Relaxed structures: SrCu2B2O6

In SrCu2B2O6, one B atom in 8 was replaced by Al or Ge. All runs used one cell of 44 atoms, in which the atoms and the lattice relaxed.

SrCu2B2O6 (I4/mcm), spin-polarized, not the ground state, relaxed in HSE06:
{"group": "I4/mcm", "cell": {"a": 9.019, "c": 6.761}, "sites": [["B", "8h", 0.2049, 0.2951, 0], ["Cu", "8h", 0.1139, 0.3861, 0.5], ["O", "8h", 0.0983, 0.4017, 0], ["O", "16k", 0.1457, 0.1731, 0.5], ["Sr", "4a", 0, 0, 0.25]]}

SrCu2B2O6 (I4/mcm), spin-polarized, not the ground state, relaxed in HSE12s:
{"group": "I4/mcm", "cell": {"a": 8.988, "c": 6.692}, "sites": [["B", "8h", 0.205, 0.295, 0], ["Cu", "8h", 0.1138, 0.3862, 0.5], ["O", "8h", 0.0983, 0.4017, 0], ["O", "16k", 0.1459, 0.1733, 0.5], ["Sr", "4a", 0, 0, 0.25]]}

Al substituting for B in SrCu2B2O6 (I4/mcm), 1 in 8, spin-polarized, not the ground state, relaxed in HSE06:
44
Lattice="-0.0436 -0.0436 6.7752 -9.0698 -0.0525 0.0596 -0.0525 -9.0698 0.0596" pbc="T T T"
O -1.622 -7.761 0.096
B -1.897 -6.41 0.072
O -3.249 -6.135 0.096
O -5.884 -3.007 0.22
B -7.235 -2.73 0.153
O -7.512 -1.379 0.22
Cu -5.569 -1.064 0.164
Sr -0.122 -9.063 1.786
Sr -4.55 -4.634 1.786
O -5.288 -0.783 2.628
Cu -3.453 -1.002 3.111
O -3.634 -8.147 3.212
Cu -5.559 -8.018 3.171
Al -6.399 -1.894 3.189
O -3.259 -2.96 3.335
O -7.517 -7.824 3.395
B -2.688 -7.201 3.418
O -1.615 -1.35 3.419
O -1.347 -7.497 3.513
O -5.907 -6.18 3.479
O -2.984 -5.86 3.513
O -6.148 -3.519 3.539
B -1.916 -2.696 3.496
O -8.023 -1.644 3.539
B -7.253 -6.481 3.556
Cu -1.067 -5.579 3.643
O -0.971 -3.66 3.73
Cu -8.112 -3.608 3.728
O -8.218 -5.536 3.79
Sr -0.074 -0.049 5.12
Sr -4.606 -4.639 5.179
B -2.737 -1.926 6.748
O -3.697 -0.959 6.718
O -5.517 -8.262 6.777
Cu -3.596 -8.108 6.836
O -7.83 -7.588 6.815
B -6.483 -7.302 6.808
O -6.193 -5.954 6.834
Cu -8.117 -5.666 6.812
O -0.977 -5.489 6.792
O -8.24 -3.735 6.81
Cu -1.101 -3.559 6.752
O -3.023 -3.273 6.755
O -1.389 -1.636 6.774

Al substituting for B in SrCu2B2O6 (I4/mcm), 1 in 8, spin-polarized, not the ground state, relaxed in PBEsol:
44
Lattice="0.0038 0.0038 6.6588 -9.0116 -0.0249 -0.0052 -0.0249 -9.0116 -0.0052" pbc="T T T"
O -1.595 -7.728 -0.002
O -3.231 -6.092 -0.002
O -6.082 -5.854 0.008
Cu -8.009 -5.573 0.035
O -8.146 -3.656 0.036
Cu -1.051 -3.495 0.04
O -1.332 -1.568 0.013
Cu -5.523 -1.033 -0.004
B -1.874 -6.371 0.054
B -7.186 -2.696 0.124
O -0.912 -5.409 0.17
O -5.825 -2.972 0.186
O -7.461 -1.335 0.186
Sr -0.113 -8.972 1.689
Sr -4.475 -4.61 1.689
O -5.183 -0.694 2.349
Al -6.321 -1.832 2.874
Cu -5.487 -7.945 3.059
Cu -3.423 -0.973 3.064
O -7.446 -7.729 3.241
O -3.207 -2.932 3.246
O -3.59 -8.087 3.26
B -2.633 -7.13 3.35
O -1.28 -7.423 3.394
B -7.165 -6.386 3.446
O -5.81 -6.097 3.394
O -2.926 -5.777 3.394
O -6.054 -3.444 3.355
O -7.934 -1.565 3.355
O -1.575 -1.295 3.399
Cu -1.009 -5.506 3.546
B -1.863 -2.651 3.451
Cu -8.003 -3.514 3.598
O -8.118 -5.436 3.722
O -0.914 -3.603 3.728
Sr -4.531 -4.524 5.019
Sr -0.002 -0.016 5.024
O -5.42 -8.151 6.3
O -3.629 -0.906 6.305
Cu -3.513 -8.01 6.471
B -6.372 -7.2 6.538
B -2.678 -1.857 6.544
O -7.726 -7.49 6.613
O -2.968 -3.211 6.618

Al substituting for B in SrCu2B2O6 (I4/mcm), 1 in 8, spin-polarized, not the ground state, relaxed in r2SCAN:
44
Lattice="-0.0062 -0.0062 6.6704 -9.0502 -0.0453 0.0084 -0.0453 -9.0502 0.0084" pbc="T T T"
O -1.614 -7.751 0.041
O -3.245 -6.121 0.041
O -6.128 -5.892 0.022
Cu -8.054 -5.605 0.012
Cu -1.053 -3.51 0.004
O -1.34 -1.584 0.014
Cu -5.554 -1.056 0.038
B -1.891 -6.398 0.051
O -0.927 -5.434 0.062
O -5.862 -2.997 0.132
B -7.217 -2.718 0.085
O -7.495 -1.364 0.132
Sr -0.105 -9.034 1.707
Sr -4.528 -4.612 1.707
O -5.257 -0.758 2.467
O -3.591 -8.098 2.977
Cu -5.52 -7.985 3.02
Cu -3.433 -0.976 3.012
Al -6.356 -1.858 3.093
O -7.481 -7.793 3.286
B -2.655 -7.161 3.27
O -3.241 -2.937 3.277
O -1.315 -7.46 3.404
O -5.862 -6.152 3.387
O -2.954 -5.821 3.404
O -6.115 -3.492 3.43
O -7.991 -1.617 3.43
O -1.6 -1.318 3.379
B -7.211 -6.449 3.469
B -1.897 -2.667 3.461
Cu -1.038 -5.544 3.589
Cu -8.073 -3.575 3.641
O -8.171 -5.506 3.739
O -0.954 -3.627 3.73
Sr -0.034 -0.009 5.044
Sr -4.553 -4.586 5.053
O -5.464 -8.202 6.474
O -3.65 -0.92 6.465
Cu -3.549 -8.056 6.617
B -6.425 -7.247 6.611
O -2.984 -3.232 6.646
B -2.695 -1.882 6.603
O -7.776 -7.536 6.654
O -8.185 -3.686 6.677

Al substituting for B in SrCu2B2O6 (I4/mcm), 1 in 8, spin-polarized, not the ground state, relaxed in HSE12s:
44
Lattice="-0.0599 -0.0599 6.7224 -9.0348 -0.0566 0.0812 -0.0566 -9.0348 0.0812" pbc="T T T"
O -1.606 -7.717 0.134
O -3.224 -6.099 0.134
B -7.201 -2.715 0.14
O -3.624 -0.905 0.107
O -5.447 -8.173 0.188
Cu -3.53 -8.022 0.206
O -5.862 -2.995 0.256
O -7.48 -1.376 0.256
Cu -5.541 -1.055 0.273
Sr -0.129 -9.041 1.798
Sr -4.548 -4.622 1.798
O -5.297 -0.811 2.657
Cu -3.447 -1.012 3.032
O -3.624 -8.117 3.053
Cu -5.554 -7.996 3.113
Al -6.402 -1.916 3.213
O -3.265 -2.961 3.327
O -7.502 -7.814 3.408
B -2.693 -7.186 3.367
O -5.907 -6.171 3.446
O -1.622 -1.365 3.364
O -1.366 -7.486 3.514
O -2.993 -5.859 3.514
B -1.93 -2.699 3.494
B -7.24 -6.479 3.575
O -6.151 -3.527 3.564
O -8.013 -1.666 3.564
Cu -1.085 -5.578 3.708
O -0.998 -3.658 3.787
Cu -8.104 -3.618 3.801
O -8.2 -5.547 3.868
Sr -0.088 -0.054 5.082
Sr -4.596 -4.637 5.164
O -0.989 -5.482 6.59
O -8.211 -3.726 6.636
Cu -1.106 -3.555 6.593
Cu -8.097 -5.656 6.674
O -3.021 -3.267 6.701
B -2.733 -1.93 6.739
O -1.393 -1.639 6.698
O -7.809 -7.57 6.783
B -6.472 -7.282 6.82
B -1.944 -6.437 6.773
O -6.181 -5.942 6.779

Ge substituting for B in SrCu2B2O6 (I4/mcm), 1 in 8, spin-polarized, not the ground state, relaxed in HSE06:
44
Lattice="0.08 0.08 6.8314 -9.0512 -0.0486 -0.1094 -0.0486 -9.0512 -0.1094" pbc="T T T"
O -7.799 -7.546 -0.117
B -6.452 -7.258 -0.148
O -6.162 -5.913 -0.086
Cu -8.085 -5.627 -0.087
O -0.962 -5.455 0.026
Cu -1.085 -3.527 0.022
O -3.005 -3.24 -0.007
B -2.717 -1.893 -0.039
O -1.372 -1.603 0.023
Sr -4.543 -4.66 1.527
Sr -0.119 0.016 1.637
Ge -6.145 -1.635 2.804
O -8.13 -5.423 3.076
Cu -8.006 -3.495 3.098
O -6.055 -3.378 3.08
O -7.888 -1.545 3.08
O -1.287 -7.415 3.25
O -2.922 -5.779 3.25
Cu -0.999 -5.492 3.174
O -0.882 -3.571 3.186
B -7.164 -6.37 3.266
O -7.42 -7.717 3.377
B -2.621 -7.114 3.396
O -5.821 -6.061 3.369
B -1.829 -2.605 3.376
O -3.176 -2.861 3.487
O -1.519 -1.262 3.479
O -3.558 -8.051 3.709
Cu -5.484 -7.923 3.664
Cu -3.382 -0.926 3.773
O -5.286 -0.775 4.097
Sr -4.51 -4.461 4.975
Sr -8.972 0 4.975
O -5.411 -8.132 6.562
Cu -3.489 -7.982 6.556
O -1.56 -7.681 6.635
O -3.189 -6.053 6.635
O -5.83 -2.954 6.607
B -7.177 -2.667 6.626
O -7.465 -1.32 6.607
Cu -5.526 -1.016 6.613
B -1.841 -6.333 6.707
O -8.141 -3.631 6.686
O -3.591 -0.852 6.671

Ge substituting for B in SrCu2B2O6 (I4/mcm), 1 in 8, spin-polarized, not the ground state, relaxed in PBEsol:
44
Lattice="0.047 0.047 6.6931 -8.982 -0.0366 -0.0638 -0.0366 -8.982 -0.0638" pbc="T T T"
O -7.742 -7.48 -0.09
Cu -3.534 -7.998 -0.014
B -6.392 -7.19 0.008
O -2.98 -3.224 -0.027
B -2.69 -1.874 0.072
O -5.434 -8.142 0.204
Cu -5.567 -1.085 0.21
O -3.641 -0.916 0.268
Sr -0.148 -8.951 1.561
Sr -4.487 -4.612 1.561
Ge -6.08 -1.598 2.761
O -8.08 -5.388 2.976
O -0.888 -3.562 3.04
Cu -1.005 -5.468 3.132
Cu -7.946 -3.465 3.088
O -6.015 -3.365 3.101
O -7.846 -1.534 3.101
B -7.123 -6.342 3.197
O -7.393 -7.696 3.312
O -1.283 -7.39 3.263
O -5.773 -6.041 3.316
O -2.926 -5.747 3.263
B -1.841 -2.605 3.26
B -2.62 -7.084 3.449
O -3.196 -2.875 3.375
O -1.54 -1.255 3.38
Cu -5.457 -7.899 3.671
Cu -3.399 -0.939 3.735
O -3.543 -8.007 3.854
O -5.27 -0.788 4.167
Sr -4.508 -4.436 4.921
Sr -8.917 -0.027 4.921
O -8.093 -3.612 6.185
O -0.885 -5.349 6.341
Cu -7.962 -5.515 6.42
B -1.845 -6.309 6.488
Cu -1.015 -3.444 6.484
B -7.147 -2.665 6.46
O -1.562 -7.663 6.555
O -3.199 -6.026 6.555
O -6.048 -5.792 6.607
O -5.8 -2.959 6.602
O -7.441 -1.319 6.602
O -1.292 -1.53 6.671

Ge substituting for B in SrCu2B2O6 (I4/mcm), 1 in 8, spin-polarized, not the ground state, relaxed in r2SCAN:
44
Lattice="0.0578 0.0578 6.6851 -9.0248 -0.0374 -0.0779 -0.0374 -9.0248 -0.0779" pbc="T T T"
Cu -3.552 -8.037 -0.077
O -7.772 -7.509 -0.114
O -6.13 -5.874 -0.088
B -6.423 -7.223 -0.038
O -2.987 -3.232 -0.036
B -2.7 -1.884 0.04
O -1.352 -1.591 -0.01
O -5.465 -8.182 0.073
Cu -5.59 -1.088 0.095
O -3.66 -0.925 0.151
Sr -0.139 -8.989 1.546
Sr -4.504 -4.624 1.546
Ge -6.12 -1.618 2.761
O -8.11 -5.414 3
Cu -1.002 -5.487 3.132
O -0.892 -3.571 3.078
Cu -7.986 -3.484 3.09
O -6.048 -3.37 3.087
O -7.872 -1.546 3.087
O -1.288 -7.41 3.245
B -7.15 -6.369 3.184
O -2.925 -5.773 3.245
O -7.413 -7.722 3.275
O -5.804 -6.068 3.302
B -1.847 -2.61 3.262
B -2.623 -7.108 3.411
O -3.199 -2.874 3.353
O -1.546 -1.264 3.38
Cu -5.476 -7.928 3.63
Cu -3.406 -0.936 3.708
O -3.553 -8.038 3.772
O -5.29 -0.787 4.12
Sr -4.518 -4.455 4.905
Sr -8.957 -0.015 4.905
O -8.123 -3.62 6.248
Cu -7.992 -5.531 6.447
O -0.884 -5.369 6.442
B -7.169 -2.666 6.447
O -1.566 -7.683 6.536
B -1.847 -6.332 6.506
O -3.198 -6.051 6.536
Cu -1.009 -3.452 6.525
O -5.823 -2.956 6.556
O -7.458 -1.321 6.556

Ge substituting for B in SrCu2B2O6 (I4/mcm), 1 in 8, spin-polarized, not the ground state, relaxed in HSE12s:
44
Lattice="0.08 0.08 6.7833 -9.01 -0.0507 -0.109 -0.0507 -9.01 -0.109" pbc="T T T"
O -7.756 -7.511 -0.105
B -1.908 -6.379 -0.076
O -6.127 -5.887 -0.056
Cu -8.044 -5.6 0.025
O -8.176 -3.688 0.008
O -2.989 -3.217 0.004
Cu -1.078 -3.505 0.134
O -1.365 -1.588 0.053
O -0.962 -5.433 0.181
Sr -0.162 -8.986 1.52
Sr -4.516 -4.633 1.52
Ge -6.124 -1.636 2.79
O -8.098 -5.416 2.965
Cu -7.981 -3.493 3.011
O -6.035 -3.365 3.043
O -7.854 -1.547 3.043
Cu -1.006 -5.477 3.077
O -0.894 -3.558 3.074
O -1.293 -7.391 3.221
B -7.137 -6.352 3.221
O -2.92 -5.764 3.221
O -7.392 -7.69 3.349
B -1.83 -2.598 3.33
B -2.615 -7.086 3.394
O -5.808 -6.035 3.37
O -3.168 -2.853 3.458
O -1.513 -1.269 3.479
Cu -5.467 -7.885 3.695
O -3.54 -8.011 3.763
Cu -3.363 -0.928 3.804
O -5.27 -0.782 4.068
Sr -4.492 -4.446 4.943
Sr -8.935 -0.004 4.943
O -5.387 -8.081 6.377
Cu -3.465 -7.935 6.417
O -5.804 -2.941 6.543
O -7.429 -1.315 6.543
Cu -5.496 -1.008 6.454
O -3.559 -0.848 6.487
O -1.544 -7.634 6.585
B -6.339 -7.14 6.606
O -3.163 -6.015 6.585
B -7.14 -2.652 6.615
B -2.618 -1.8 6.715
